Cu2InGaO4 (Pmma)

The starting structure is that of CuGaO2 (P6_3/mmc), with 1/2 of the Ga replaced by In in one ordered arrangement.

Structure relaxed by PBE in the program VASP. Also run on that structure: the hybrid HSE06 (VASP). Relaxed separately: the machine-learned potential SevenNet-0+D3(BJ).

Computing times, on virtual CPUs of a shared server
Method | k-points | One run
PBE (VASP) | 2×7×4 | 3 min on 4 CPUs
HSE06 (VASP) | 1×4×3 | 12 min on 8 CPUs
SevenNet-0+D3(BJ) | n/a | under 1 s on 1 CPU
One run is the wall time to compute the 16-atom cell from scratch, at fixed geometry with those k-points, plus any analysis of its bands, orbitals and charges, which differs between methods.

The crystal is orthorhombic (Pmma). Its primitive cell in POSCAR format:
Cu2InGaO4
1.0
0 11.6213 0
0 0 3.1867
5.5539 0 0
O Cu Ga In
8 4 2 2
Direct
0.5896 0.5 0.8514
0.0899 0 0.6911
0.9104 0.5 0.8514
0.4101 0 0.6911
0.5899 0 0.3089
0.0896 0.5 0.1486
0.9101 0 0.3089
0.4104 0.5 0.1486
0.25 0 0.7028
0.75 0.5 0.8603
0.25 0.5 0.1397
0.75 0 0.2972
0 0 0
0.5 0 0
0 0.5 0.5
0.5 0.5 0.5

In has 6 O at 2.18 to 2.21 Å; Ga has 6 O at 2.01 to 2.07 Å.

Property | Method and value
Band gap (eV) | PBE gives 0.35, HSE06 gives 1.69
Formation energy (eV/atom) | PBE gives −1.208, SevenNet-0+D3(BJ) gives −1.252
Volume per atom (Å³) | PBE gives 12.86, SevenNet-0+D3(BJ) gives 12.56
Bulk modulus (GPa) | SevenNet-0+D3(BJ) gives 143
Harmonic-mean electron mass (m_e) | PBE gives 0.443
Highest TO phonon at Γ (cm⁻¹) | PBE gives 693, SevenNet-0+D3(BJ) gives 728

In PBE the gap is indirect; the valence edge is mainly Cu d.

At 0 K, PBE finds no imaginary vibration at the zone centre.